Crystal record: BaMgAg2As2O8 (P-3)

BaMgAg2As2O8 was derived from BaMgAg2V2O8 (P-3) by replacing V by As.

How was it computed?
Structure relaxed by HSE06 in the program VASP. Also run on that structure: LAK (VASP). Relaxed separately: r2SCAN (VASP) and the machine-learned potential MACE-MPA-0.

Computing times, on virtual CPUs of a shared Intel Xeon server
Method | k-points | One run
HSE06 (VASP) | 3×3×2 | 3.8 min on 16 CPUs
r2SCAN (VASP) | 5×5×4 | 4.6 min on 1 CPU
LAK (VASP) | 5×5×4 | 7.3 min on 1 CPU
TM (VASP) | 5×5×4 | 5.5 min on 1 CPU
N12-SX (VASP) | 3×3×2 | 4 min on 8 CPUs
MACE-MPA-0 | n/a | under 1 s on 1 CPU
One run is the wall time to compute the 14-atom cell from scratch, at fixed geometry with those k-points, plus any analysis of its bands, orbitals and charges, which differs between methods. Semilocal runs correct the energies, forces and stresses of HSE06 (VASP) for a coarse k-mesh, and a single run's time leaves them out.

The HSE06 k-mesh is coarse, which can put its gap about 0.05 eV off.

What does the calculation predict?
Property | Method and value
Band gap (eV) | HSE06 gives 3.57, r2SCAN gives 2.28, LAK gives 2.53
Formation energy (eV/atom) | HSE06 gives −1.673, r2SCAN gives −1.788
Volume per atom (Å³) | HSE06 gives 13.72, r2SCAN gives 13.55, MACE-MPA-0 gives 14.25
Bulk modulus (GPa) | MACE-MPA-0 gives 74
Harmonic-mean electron mass (m_e) | HSE06 gives 0.360, r2SCAN gives 0.358, LAK gives 0.365

In HSE06 the gap is indirect; the conduction edge is mainly Ag s and O s.

What is known of its stability?
At 0 K, MACE-MPA-0 finds a vibration that is very soft or unstable.

Where are the atoms?
Trigonal, P-3 (No. 147), with a = 5.483 Å, c = 7.380 Å
O 2d (2/3, 1/3, 0.023), 6g (0.3374, 0.2399, 0.324)
Mg 1b (0, 0, 1/2)
As 2d (2/3, 1/3, 0.249)
Ag 2d (1/3, 2/3, 0.314)
Ba 1a (0, 0, 0)

Mg has 6 O at 2.10 Å; Ag has 4 O at 2.35 to 2.49 Å; As has 4 O at 1.67 to 1.70 Å.